Relaxed structures: Y4Hf3Zr3O18

Hydrostatic pressure was applied to Y4Hf3Zr3O18. The atoms and the lattice relaxed at each pressure.

Y4Hf3Zr3O18 (Cm), unstable to distortion according to a learned potential, relaxed in BEEF-vdW (VASP):
{"group": "Cm", "cell": {"a": 16.905, "b": 5.911, "c": 10.014, "beta": 126.09}, "sites": [["Hf", "2a", 0.2385, 0.5, 0.7487], ["Hf", "2a", 0.2652, 0, 0.2547], ["Hf", "2a", 0.4022, 0, 0.7522], ["O", "2a", 0.0005, 0, 0.4998], ["O", "2a", 0.1383, 0.5, 0.4888], ["O", "2a", 0.2078, 0, 0.9958], ["O", "2a", 0.2921, 0.5, 0.0022], ["O", "2a", 0.3604, 0, 0.5126], ["O", "2a", 0.4979, 0, 0.0009], ["O", "4b", 0.008, 0.2369, 0.8137], ["O", "4b", 0.1304, 0.2972, 0.7314], ["O", "4b", 0.1624, 0.2496, 0.1887], ["O", "4b", 0.3316, 0.2387, 0.8024], ["O", "4b", 0.3686, 0.2049, 0.2692], ["O", "4b", 0.4925, 0.2654, 0.1891], ["Y", "2a", 0.0016, 0.5, 0.5008], ["Y", "2a", 0.0122, 0, 0.0146], ["Y", "2a", 0.1424, 0.5, 0.9586], ["Y", "2a", 0.3566, 0, 0.0328], ["Zr", "2a", 0.0763, 0, 0.7469], ["Zr", "2a", 0.0979, 0.5, 0.2496], ["Zr", "2a", 0.4231, 0.5, 0.2522]]}

Y4Hf3Zr3O18 (Cm), unstable to distortion according to a learned potential, relaxed in MS2 (VASP):
{"group": "Cm", "cell": {"a": 16.736, "b": 5.843, "c": 9.937, "beta": 126.21}, "sites": [["Hf", "2a", 0.2382, 0.5, 0.749], ["Hf", "2a", 0.264, 0, 0.2535], ["Hf", "2a", 0.4022, 0, 0.7517], ["O", "2a", 0.0009, 0, 0.5003], ["O", "2a", 0.1381, 0.5, 0.4902], ["O", "2a", 0.2075, 0, 0.9966], ["O", "2a", 0.2927, 0.5, 0.0029], ["O", "2a", 0.3602, 0, 0.5117], ["O", "2a", 0.4992, 0, 0.9999], ["O", "4b", 0.0066, 0.2374, 0.8108], ["O", "4b", 0.1316, 0.2969, 0.7333], ["O", "4b", 0.1627, 0.2519, 0.1876], ["O", "4b", 0.3343, 0.2413, 0.8066], ["O", "4b", 0.3686, 0.2041, 0.2685], ["O", "4b", 0.4926, 0.2646, 0.188], ["Y", "2a", 0.0007, 0.5, 0.5018], ["Y", "2a", 0.0058, 0, 0.0065], ["Y", "2a", 0.1427, 0.5, 0.9616], ["Y", "2a", 0.3565, 0, 0.0339], ["Zr", "2a", 0.0763, 0, 0.7477], ["Zr", "2a", 0.0985, 0.5, 0.2505], ["Zr", "2a", 0.4238, 0.5, 0.2524]]}

Y4Hf3Zr3O18 (Cm), at 2.5 GPa, relaxed in r2SCAN (VASP):
{"group": "Cm", "cell": {"a": 16.677, "b": 5.819, "c": 9.917, "beta": 126.23}, "sites": [["Hf", "2a", 0.2377, 0.5, 0.7483], ["Hf", "2a", 0.2632, 0, 0.253], ["Hf", "2a", 0.4021, 0, 0.751], ["O", "2a", 0.0011, 0, 0.5008], ["O", "2a", 0.1384, 0.5, 0.4903], ["O", "2a", 0.2076, 0, 0.9967], ["O", "2a", 0.2933, 0.5, 0.0034], ["O", "2a", 0.3589, 0, 0.511], ["O", "2a", 0.4995, 0, 0.9999], ["O", "4b", 0.0062, 0.2381, 0.8095], ["O", "4b", 0.1321, 0.2962, 0.7332], ["O", "4b", 0.163, 0.2536, 0.1871], ["O", "4b", 0.3358, 0.2434, 0.8084], ["O", "4b", 0.3687, 0.2042, 0.2693], ["O", "4b", 0.4927, 0.2644, 0.1881], ["Y", "2a", 0.0002, 0.5, 0.5022], ["Y", "2a", 0.0014, 0, 0.0015], ["Y", "2a", 0.1435, 0.5, 0.9641], ["Y", "2a", 0.3567, 0, 0.0346], ["Zr", "2a", 0.0764, 0, 0.7482], ["Zr", "2a", 0.0988, 0.5, 0.2508], ["Zr", "2a", 0.4242, 0.5, 0.2531]]}

Y4Hf3Zr3O18 (Cm), at 2.5 GPa, relaxed in PBEsol (VASP):
{"group": "Cm", "cell": {"a": 16.612, "b": 5.804, "c": 9.876, "beta": 126.29}, "sites": [["Hf", "2a", 0.238, 0.5, 0.75], ["Hf", "2a", 0.2638, 0, 0.2521], ["Hf", "2a", 0.4015, 0, 0.7507], ["O", "2a", 0.0009, 0, 0.5003], ["O", "2a", 0.1381, 0.5, 0.4906], ["O", "2a", 0.2079, 0, 0.9957], ["O", "2a", 0.2924, 0.5, 0.0039], ["O", "2a", 0.36, 0, 0.5107], ["O", "2a", 0.4994, 0, 0.0003], ["O", "4b", 0.0058, 0.2368, 0.8108], ["O", "4b", 0.1307, 0.2975, 0.7332], ["O", "4b", 0.1623, 0.253, 0.1855], ["O", "4b", 0.3347, 0.2407, 0.8089], ["O", "4b", 0.3694, 0.2035, 0.2684], ["O", "4b", 0.4936, 0.2649, 0.1884], ["Y", "2a", 0.0006, 0.5, 0.5014], ["Y", "2a", 0.0053, 0, 0.006], ["Y", "2a", 0.142, 0.5, 0.9616], ["Y", "2a", 0.3576, 0, 0.0348], ["Zr", "2a", 0.0758, 0, 0.7481], ["Zr", "2a", 0.0993, 0.5, 0.2512], ["Zr", "2a", 0.4243, 0.5, 0.2521]]}

Y4Hf3Zr3O18 (Cm), at 2.5 GPa, relaxed in BEEF-vdW (VASP):
{"group": "Cm", "cell": {"a": 16.809, "b": 5.876, "c": 9.98, "beta": 126.18}, "sites": [["Hf", "2a", 0.2382, 0.5, 0.7487], ["Hf", "2a", 0.2642, 0, 0.2539], ["Hf", "2a", 0.4018, 0, 0.7512], ["O", "2a", 0.0009, 0, 0.5001], ["O", "2a", 0.1388, 0.5, 0.4895], ["O", "2a", 0.2078, 0, 0.9958], ["O", "2a", 0.2924, 0.5, 0.0032], ["O", "2a", 0.3593, 0, 0.5116], ["O", "2a", 0.4989, 0, 0.0005], ["O", "4b", 0.0069, 0.2368, 0.8115], ["O", "4b", 0.1309, 0.2967, 0.7317], ["O", "4b", 0.1627, 0.2518, 0.1878], ["O", "4b", 0.3335, 0.2405, 0.8055], ["O", "4b", 0.3689, 0.2047, 0.2697], ["O", "4b", 0.4928, 0.2651, 0.1889], ["Y", "2a", 0.001, 0.5, 0.5011], ["Y", "2a", 0.0073, 0, 0.0085], ["Y", "2a", 0.1428, 0.5, 0.9614], ["Y", "2a", 0.3567, 0, 0.0337], ["Zr", "2a", 0.0763, 0, 0.7472], ["Zr", "2a", 0.0986, 0.5, 0.2504], ["Zr", "2a", 0.4236, 0.5, 0.2527]]}

Y4Hf3Zr3O18 (Cm), at 2.5 GPa, relaxed in MS2 (VASP):
{"group": "Cm", "cell": {"a": 16.655, "b": 5.812, "c": 9.905, "beta": 126.27}, "sites": [["Hf", "2a", 0.2377, 0.5, 0.7484], ["Hf", "2a", 0.2631, 0, 0.2529], ["Hf", "2a", 0.4019, 0, 0.7508], ["O", "2a", 0.0013, 0, 0.5009], ["O", "2a", 0.1383, 0.5, 0.4905], ["O", "2a", 0.2076, 0, 0.9967], ["O", "2a", 0.2932, 0.5, 0.0035], ["O", "2a", 0.3591, 0, 0.5109], ["O", "2a", 0.4998, 0, 0.9996], ["O", "4b", 0.0057, 0.2377, 0.809], ["O", "4b", 0.132, 0.2964, 0.7337], ["O", "4b", 0.1634, 0.2545, 0.1874], ["O", "4b", 0.3359, 0.2435, 0.809], ["O", "4b", 0.3689, 0.2039, 0.269], ["O", "4b", 0.493, 0.2646, 0.1879], ["Y", "2a", 0.0001, 0.5, 0.5024], ["Y", "2a", 0.0002, 0, 0], ["Y", "2a", 0.1434, 0.5, 0.9642], ["Y", "2a", 0.3567, 0, 0.035], ["Zr", "2a", 0.0762, 0, 0.7482], ["Zr", "2a", 0.0991, 0.5, 0.2512], ["Zr", "2a", 0.4244, 0.5, 0.2532]]}

Y4Hf3Zr3O18 (Cm), at 5 GPa, relaxed in r2SCAN (VASP):
{"group": "Cm", "cell": {"a": 16.601, "b": 5.791, "c": 9.887, "beta": 126.28}, "sites": [["Hf", "2a", 0.2377, 0.5, 0.7481], ["Hf", "2a", 0.263, 0, 0.253], ["Hf", "2a", 0.4016, 0, 0.7503], ["O", "2a", 0.0014, 0, 0.5009], ["O", "2a", 0.1386, 0.5, 0.4906], ["O", "2a", 0.2074, 0, 0.9966], ["O", "2a", 0.2936, 0.5, 0.0037], ["O", "2a", 0.3583, 0, 0.5105], ["O", "2a", 0.4997, 0, 0.9998], ["O", "4b", 0.0056, 0.2381, 0.8085], ["O", "4b", 0.1322, 0.296, 0.7334], ["O", "4b", 0.1629, 0.2542, 0.1863], ["O", "4b", 0.3361, 0.2434, 0.8093], ["O", "4b", 0.3687, 0.2043, 0.2695], ["O", "4b", 0.4932, 0.2643, 0.1886], ["Y", "2a", 0.0001, 0.5, 0.5024], ["Y", "2a", 0.0007, 0, 0.0006], ["Y", "2a", 0.1438, 0.5, 0.9648], ["Y", "2a", 0.3565, 0, 0.0343], ["Zr", "2a", 0.0761, 0, 0.7482], ["Zr", "2a", 0.0993, 0.5, 0.2515], ["Zr", "2a", 0.4246, 0.5, 0.2533]]}

Y4Hf3Zr3O18 (Cm), at 5 GPa, relaxed in PBEsol (VASP):
{"group": "Cm", "cell": {"a": 16.535, "b": 5.774, "c": 9.847, "beta": 126.36}, "sites": [["Hf", "2a", 0.2379, 0.5, 0.7496], ["Hf", "2a", 0.2632, 0, 0.2517], ["Hf", "2a", 0.401, 0, 0.7498], ["O", "2a", 0.0011, 0, 0.5006], ["O", "2a", 0.1383, 0.5, 0.4909], ["O", "2a", 0.2079, 0, 0.9956], ["O", "2a", 0.2928, 0.5, 0.0043], ["O", "2a", 0.3593, 0, 0.5101], ["O", "2a", 0.4997, 0, 0.0002], ["O", "4b", 0.005, 0.2369, 0.8095], ["O", "4b", 0.131, 0.2971, 0.7335], ["O", "4b", 0.1626, 0.2544, 0.1849], ["O", "4b", 0.3357, 0.2418, 0.8106], ["O", "4b", 0.3695, 0.2034, 0.2686], ["O", "4b", 0.4942, 0.2649, 0.1888], ["Y", "2a", 0.0003, 0.5, 0.5018], ["Y", "2a", 0.0024, 0, 0.0026], ["Y", "2a", 0.1423, 0.5, 0.963], ["Y", "2a", 0.3577, 0, 0.0352], ["Zr", "2a", 0.0756, 0, 0.7483], ["Zr", "2a", 0.0999, 0.5, 0.252], ["Zr", "2a", 0.4249, 0.5, 0.2525]]}

Y4Hf3Zr3O18 (Cm), at 5 GPa, relaxed in BEEF-vdW (VASP):
{"group": "Cm", "cell": {"a": 16.724, "b": 5.843, "c": 9.948, "beta": 126.24}, "sites": [["Hf", "2a", 0.2379, 0.5, 0.7483], ["Hf", "2a", 0.2634, 0, 0.2533], ["Hf", "2a", 0.4015, 0, 0.7504], ["O", "2a", 0.0012, 0, 0.5005], ["O", "2a", 0.1392, 0.5, 0.49], ["O", "2a", 0.2078, 0, 0.9958], ["O", "2a", 0.2929, 0.5, 0.0039], ["O", "2a", 0.3585, 0, 0.5109], ["O", "2a", 0.4994, 0, 0.0003], ["O", "4b", 0.006, 0.237, 0.8097], ["O", "4b", 0.1313, 0.2961, 0.732], ["O", "4b", 0.1631, 0.2538, 0.1872], ["O", "4b", 0.3349, 0.2422, 0.8078], ["O", "4b", 0.369, 0.2046, 0.27], ["O", "4b", 0.4933, 0.2649, 0.1891], ["Y", "2a", 0.0005, 0.5, 0.5015], ["Y", "2a", 0.0031, 0, 0.0036], ["Y", "2a", 0.1432, 0.5, 0.9634], ["Y", "2a", 0.3568, 0, 0.0344], ["Zr", "2a", 0.0761, 0, 0.7475], ["Zr", "2a", 0.0993, 0.5, 0.2512], ["Zr", "2a", 0.4242, 0.5, 0.2532]]}

Y4Hf3Zr3O18 (Cm), at 5 GPa, relaxed in MS2 (VASP):
{"group": "Cm", "cell": {"a": 16.578, "b": 5.783, "c": 9.876, "beta": 126.33}, "sites": [["Hf", "2a", 0.0986, 0.5, 0.2499], ["Hf", "2a", 0.2371, 0.5, 0.7472], ["Hf", "2a", 0.2623, 0, 0.2517], ["O", "2a", 0.0001, 0.5, 0.0005], ["O", "2a", 0.1414, 0.5, 0.4896], ["O", "2a", 0.2065, 0, 0.9961], ["O", "2a", 0.2926, 0.5, 0.0035], ["O", "2a", 0.3615, 0, 0.5092], ["O", "2a", 0.4984, 0.5, 0.499], ["O", "4b", 0.0065, 0.2355, 0.8116], ["O", "4b", 0.1311, 0.2959, 0.7309], ["O", "4b", 0.1639, 0.2567, 0.1901], ["O", "4b", 0.3368, 0.2451, 0.8134], ["O", "4b", 0.3678, 0.2037, 0.2661], ["O", "4b", 0.495, 0.2624, 0.192], ["Y", "2a", 0, 0, 0.0003], ["Y", "2a", 0, 0.5, 0.4974], ["Y", "2a", 0.1434, 0.5, 0.9655], ["Y", "2a", 0.3564, 0, 0.0352], ["Zr", "2a", 0.0751, 0, 0.7466], ["Zr", "2a", 0.4004, 0, 0.748], ["Zr", "2a", 0.4241, 0.5, 0.2518]]}

Y4Hf3Zr3O18 (Cm), at 7.5 GPa, relaxed in r2SCAN (VASP):
{"group": "Cm", "cell": {"a": 16.53, "b": 5.764, "c": 9.859, "beta": 126.34}, "sites": [["Hf", "2a", 0.0988, 0.5, 0.2504], ["Hf", "2a", 0.2372, 0.5, 0.747], ["Hf", "2a", 0.2622, 0, 0.252], ["O", "2a", 0.0002, 0.5, 0.0002], ["O", "2a", 0.1422, 0.5, 0.4899], ["O", "2a", 0.2061, 0, 0.996], ["O", "2a", 0.2928, 0.5, 0.0035], ["O", "2a", 0.3612, 0, 0.5091], ["O", "2a", 0.4983, 0.5, 0.499], ["O", "4b", 0.0063, 0.2358, 0.8109], ["O", "4b", 0.1313, 0.2955, 0.7304], ["O", "4b", 0.1637, 0.2568, 0.1899], ["O", "4b", 0.3373, 0.2454, 0.8144], ["O", "4b", 0.3676, 0.2041, 0.2664], ["O", "4b", 0.4951, 0.262, 0.1924], ["Y", "2a", 0, 0.5, 0.4975], ["Y", "2a", 0.1436, 0.5, 0.9661], ["Y", "2a", 0.3561, 0, 0.0346], ["Y", "2a", 0.4996, 0.5, 0.9998], ["Zr", "2a", 0.0749, 0, 0.7466], ["Zr", "2a", 0.4002, 0, 0.7477], ["Zr", "2a", 0.4242, 0.5, 0.2519]]}

Y4Hf3Zr3O18 (Cm), at 7.5 GPa, relaxed in PBEsol (VASP):
{"group": "Cm", "cell": {"a": 16.462, "b": 5.747, "c": 9.82, "beta": 126.43}, "sites": [["Hf", "2a", 0.0995, 0.5, 0.2509], ["Hf", "2a", 0.2371, 0.5, 0.7484], ["Hf", "2a", 0.2622, 0, 0.2506], ["O", "2a", 0.0002, 0.5, 0.9999], ["O", "2a", 0.1412, 0.5, 0.4904], ["O", "2a", 0.2069, 0, 0.9954], ["O", "2a", 0.2923, 0.5, 0.0045], ["O", "2a", 0.3616, 0, 0.5088], ["O", "2a", 0.4987, 0.5, 0.4992], ["O", "4b", 0.0053, 0.2351, 0.8107], ["O", "4b", 0.1305, 0.2965, 0.7313], ["O", "4b", 0.1639, 0.2581, 0.1884], ["O", "4b", 0.3375, 0.2448, 0.8159], ["O", "4b", 0.3689, 0.2031, 0.2664], ["O", "4b", 0.4957, 0.263, 0.1915], ["Y", "2a", 0.1424, 0.5, 0.9648], ["Y", "2a", 0.3574, 0, 0.0363], ["Y", "2a", 0.4986, 0.5, 0.9986], ["Y", "2a", 0.4999, 0, 0.498], ["Zr", "2a", 0.0746, 0, 0.7472], ["Zr", "2a", 0.3996, 0, 0.7473], ["Zr", "2a", 0.4248, 0.5, 0.2517]]}

Y4Hf3Zr3O18 (Cm), at 7.5 GPa, relaxed in BEEF-vdW (VASP):
{"group": "Cm", "cell": {"a": 16.643, "b": 5.814, "c": 9.917, "beta": 126.3}, "sites": [["Hf", "2a", 0.2378, 0.5, 0.748], ["Hf", "2a", 0.263, 0, 0.2531], ["Hf", "2a", 0.4011, 0, 0.7497], ["O", "2a", 0.0014, 0, 0.5008], ["O", "2a", 0.1394, 0.5, 0.4904], ["O", "2a", 0.2076, 0, 0.9958], ["O", "2a", 0.2933, 0.5, 0.0043], ["O", "2a", 0.3578, 0, 0.5103], ["O", "2a", 0.4996, 0, 0.0002], ["O", "4b", 0.0052, 0.2371, 0.8085], ["O", "4b", 0.1315, 0.2959, 0.7323], ["O", "4b", 0.1632, 0.2548, 0.1867], ["O", "4b", 0.3354, 0.2426, 0.809], ["O", "4b", 0.3691, 0.2047, 0.2701], ["O", "4b", 0.4938, 0.2649, 0.1895], ["Y", "2a", 0.0002, 0.5, 0.5018], ["Y", "2a", 0.0014, 0, 0.0015], ["Y", "2a", 0.1436, 0.5, 0.9646], ["Y", "2a", 0.3567, 0, 0.0343], ["Zr", "2a", 0.0759, 0, 0.7476], ["Zr", "2a", 0.0998, 0.5, 0.252], ["Zr", "2a", 0.4247, 0.5, 0.2536]]}

Y4Hf3Zr3O18 (Cm), at 7.5 GPa, relaxed in MS2 (VASP):
{"group": "Cm", "cell": {"a": 16.505, "b": 5.756, "c": 9.849, "beta": 126.39}, "sites": [["Hf", "2a", 0.2378, 0.5, 0.7482], ["Hf", "2a", 0.2628, 0, 0.2528], ["Hf", "2a", 0.4009, 0, 0.7493], ["O", "2a", 0, 0.5, 0.9995], ["O", "2a", 0.0019, 0, 0.5011], ["O", "2a", 0.1387, 0.5, 0.4911], ["O", "2a", 0.2072, 0, 0.9964], ["O", "2a", 0.2938, 0.5, 0.0042], ["O", "2a", 0.3581, 0, 0.51], ["O", "4b", 0.0043, 0.2376, 0.8071], ["O", "4b", 0.1323, 0.2962, 0.7341], ["O", "4b", 0.163, 0.2552, 0.1857], ["O", "4b", 0.3363, 0.243, 0.8107], ["O", "4b", 0.3689, 0.2042, 0.2692], ["O", "4b", 0.4941, 0.2644, 0.1889], ["Y", "2a", 0.1438, 0.5, 0.9653], ["Y", "2a", 0.3564, 0, 0.0341], ["Y", "2a", 0.4999, 0.5, 0.9995], ["Y", "2a", 0.4999, 0, 0.5027], ["Zr", "2a", 0.0756, 0, 0.7481], ["Zr", "2a", 0.1002, 0.5, 0.2527], ["Zr", "2a", 0.4253, 0.5, 0.2535]]}
